Relaxed structures: AgCo2NiF8

Films of AgCo2NiF8 were cut with (010) or (100) faces. Each has the bulk's composition, and bare surfaces. Indices refer to the conventional cell of the ordered crystal (Cmmm). The in-plane lattice was held at the bulk's, and all atoms relaxed.

AgCo2NiF8 (Cmmm), spin-polarized, not the ground state, relaxed in PBEsol:
{"group": "Cmmm", "cell": {"a": 6.628, "b": 6.787, "c": 6.467}, "sites": [["Ag", "2a", 0, 0, 0], ["Co", "4l", 0, 0.5, 0.257], ["F", "4i", 0, 0.3274, 0], ["F", "4j", 0, 0.3024, 0.5], ["F", "8o", 0.2119, 0, 0.2826], ["Ni", "2d", 0, 0, 0.5]]}

AgCo2NiF8 (Cmmm), spin-polarized, not the ground state, relaxed in r2SCAN+rVV10:
{"group": "Cmmm", "cell": {"a": 6.619, "b": 6.729, "c": 6.497}, "sites": [["Ag", "2a", 0, 0, 0], ["Co", "4l", 0, 0.5, 0.257], ["F", "4i", 0, 0.3259, 0], ["F", "4j", 0, 0.3028, 0.5], ["F", "8o", 0.2115, 0, 0.2825], ["Ni", "2d", 0, 0, 0.5]]}

The (010) surface of AgCo2NiF8 (Cmmm), 10.2 Å film, spin-polarized, not the ground state, relaxed in r2SCAN:
36
Lattice="6.5064 0 0 0 6.6483 0 0 0 22.4687" pbc="T T F"
F 0 0 6.641
F 3.253 0 6.663
Ag 0 3.324 7.558
Co 1.654 0 7.785
Co 4.852 0 7.785
F 1.834 1.962 7.822
F 4.672 1.962 7.822
F 1.834 4.686 7.822
F 4.672 4.686 7.822
Ni 3.253 3.324 8.034
F 0 0 8.994
F 3.253 0 9.197
F 0 3.324 10.029
F 3.253 3.324 9.97
Ag 0 0 11.234
Ni 3.253 0 11.234
F 1.824 1.417 11.234
F 4.683 1.417 11.234
Co 1.607 3.324 11.234
Co 4.899 3.324 11.234
F 1.824 5.232 11.234
F 4.683 5.232 11.234
F 0 3.324 12.44
F 3.253 3.324 12.499
F 3.253 0 13.272
F 0 0 13.475
Ni 3.253 3.324 14.435
F 1.834 1.962 14.646
F 4.672 1.962 14.646
F 1.834 4.686 14.646
F 4.672 4.686 14.646
Co 1.654 0 14.683
Co 4.852 0 14.683
Ag 0 3.324 14.911
F 0 0 15.827
F 3.253 0 15.806

The (010) surface of AgCo2NiF8 (Cmmm), 10.2 Å film, spin-polarized, not the ground state, relaxed in PBEsol:
36
Lattice="6.4675 0 0 0 6.6283 0 0 0 22.4687" pbc="T T F"
F 0 0 6.634
F 3.234 0 6.664
Ag 0 3.314 7.549
Co 1.643 0 7.787
Co 4.825 0 7.787
F 1.817 1.961 7.819
F 4.651 1.961 7.819
F 1.817 4.668 7.819
F 4.651 4.668 7.819
Ni 3.234 3.314 8.042
F 0 0 8.981
F 3.234 0 9.204
F 0 3.314 10.03
F 3.234 3.314 9.973
Ag 0 0 11.234
Ni 3.234 0 11.234
F 1.809 1.408 11.234
F 4.658 1.408 11.234
Co 1.598 3.314 11.234
Co 4.87 3.314 11.234
F 1.809 5.221 11.234
F 4.658 5.221 11.234
F 0 3.314 12.439
F 3.234 3.314 12.496
F 3.234 0 13.264
F 0 0 13.488
Ni 3.234 3.314 14.427
Co 1.643 0 14.682
Co 4.825 0 14.682
F 1.817 1.961 14.65
F 4.651 1.961 14.65
F 1.817 4.668 14.65
F 4.651 4.668 14.65
Ag 0 3.314 14.92
F 0 0 15.835
F 3.234 0 15.805

The (010) surface of AgCo2NiF8 (Cmmm), 10.2 Å film, spin-polarized, not the ground state, relaxed in r2SCAN+rVV10:
36
Lattice="6.4952 0 0 0 6.6209 0 0 0 22.4687" pbc="T T F"
F 0 0 6.662
F 3.248 0 6.679
Ag 0 3.31 7.577
Co 1.652 0 7.806
Co 4.843 0 7.806
F 1.829 1.954 7.853
F 4.666 1.954 7.853
F 1.829 4.667 7.853
F 4.666 4.667 7.853
Ni 3.248 3.31 8.052
F 0 0 9.01
F 3.248 0 9.207
F 0 3.31 10.03
F 3.248 3.31 9.98
Ag 0 0 11.234
Ni 3.248 0 11.234
F 1.819 1.407 11.234
F 4.676 1.407 11.234
Co 1.603 3.31 11.234
Co 4.892 3.31 11.234
F 1.819 5.213 11.234
F 4.676 5.213 11.234
F 0 3.31 12.439
F 3.248 3.31 12.489
F 3.248 0 13.262
F 0 0 13.458
Ni 3.248 3.31 14.417
F 1.829 1.954 14.616
F 4.666 1.954 14.616
F 1.829 4.667 14.616
F 4.666 4.667 14.616
Co 1.652 0 14.662
Co 4.843 0 14.662
Ag 0 3.31 14.892
F 0 0 15.807
F 3.248 0 15.79

The (100) surface of AgCo2NiF8 (Cmmm), 9.9 Å film, spin-polarized, not the ground state, relaxed in r2SCAN:
36
Lattice="6.5064 0 0 0 6.7727 0 0 0 22.4371" pbc="T T F"
F 1.957 3.386 6.612
F 4.55 3.386 6.612
Ag 0 3.386 7.279
F 0 1.178 7.668
F 0 5.594 7.668
F 3.253 1.254 7.754
F 3.253 5.519 7.754
Co 1.653 0 7.926
Co 4.854 0 7.926
Ni 3.253 3.386 7.97
F 1.773 3.386 9.302
F 4.733 3.386 9.302
F 1.851 0 9.83
F 4.656 0 9.83
Ag 0 0 11.219
Ni 3.253 0 11.219
F 3.253 2.068 11.219
F 0 2.205 11.219
Co 1.651 3.386 11.219
Co 4.856 3.386 11.219
F 0 4.567 11.219
F 3.253 4.704 11.219
F 1.851 0 12.607
F 4.656 0 12.607
F 1.773 3.386 13.135
F 4.733 3.386 13.135
Co 1.653 0 14.512
Co 4.854 0 14.512
Ni 3.253 3.386 14.467
F 3.253 1.254 14.683
F 3.253 5.519 14.683
F 0 1.178 14.77
F 0 5.594 14.77
Ag 0 3.386 15.158
F 1.957 3.386 15.825
F 4.55 3.386 15.825

The (100) surface of AgCo2NiF8 (Cmmm), 9.9 Å film, spin-polarized, not the ground state, relaxed in PBEsol:
36
Lattice="6.4675 0 0 0 6.7866 0 0 0 22.4371" pbc="T T F"
F 1.862 3.393 6.619
F 4.605 3.393 6.619
F 0 1.15 7.748
F 3.234 1.248 7.719
F 3.234 5.538 7.719
F 0 5.637 7.748
Ag 0 3.393 7.754
Co 1.639 0 7.941
Co 4.828 0 7.941
Ni 3.234 3.393 7.867
F 1.799 3.393 9.319
F 4.669 3.393 9.319
F 1.847 0 9.82
F 4.621 0 9.82
Ag 0 0 11.219
Ni 3.234 0 11.219
F 3.234 2.055 11.219
F 0 2.207 11.219
Co 1.646 3.393 11.219
Co 4.822 3.393 11.219
F 0 4.579 11.219
F 3.234 4.732 11.219
F 1.847 0 12.617
F 4.621 0 12.617
F 1.799 3.393 13.118
F 4.669 3.393 13.118
Co 1.639 0 14.496
Co 4.828 0 14.496
Ni 3.234 3.393 14.57
F 0 1.15 14.689
F 3.234 1.248 14.718
Ag 0 3.393 14.683
F 3.234 5.538 14.718
F 0 5.637 14.689
F 1.862 3.393 15.819
F 4.605 3.393 15.819

The (100) surface of AgCo2NiF8 (Cmmm), 9.9 Å film, spin-polarized, not the ground state, relaxed in r2SCAN+rVV10:
36
Lattice="6.4952 0 0 0 6.7284 0 0 0 22.4371" pbc="T T F"
F 1.934 3.364 6.626
F 4.562 3.364 6.626
Ag 0 3.364 7.431
F 0 1.174 7.706
F 0 5.555 7.706
F 3.248 1.25 7.769
F 3.248 5.479 7.769
Co 1.653 0 7.935
Co 4.843 0 7.935
Ni 3.248 3.364 7.958
F 1.772 3.364 9.302
F 4.723 3.364 9.302
F 1.845 0 9.838
F 4.65 0 9.838
Ag 0 0 11.219
Ni 3.248 0 11.219
F 3.248 2.051 11.219
F 0 2.186 11.219
Co 1.652 3.364 11.219
Co 4.843 3.364 11.219
F 0 4.543 11.219
F 3.248 4.677 11.219
F 1.845 0 12.6
F 4.65 0 12.6
F 1.772 3.364 13.135
F 4.723 3.364 13.135
Co 1.653 0 14.502
Co 4.843 0 14.502
Ni 3.248 3.364 14.479
F 0 1.174 14.731
F 3.248 1.25 14.668
F 3.248 5.479 14.668
F 0 5.555 14.731
Ag 0 3.364 15.006
F 1.934 3.364 15.811
F 4.562 3.364 15.811
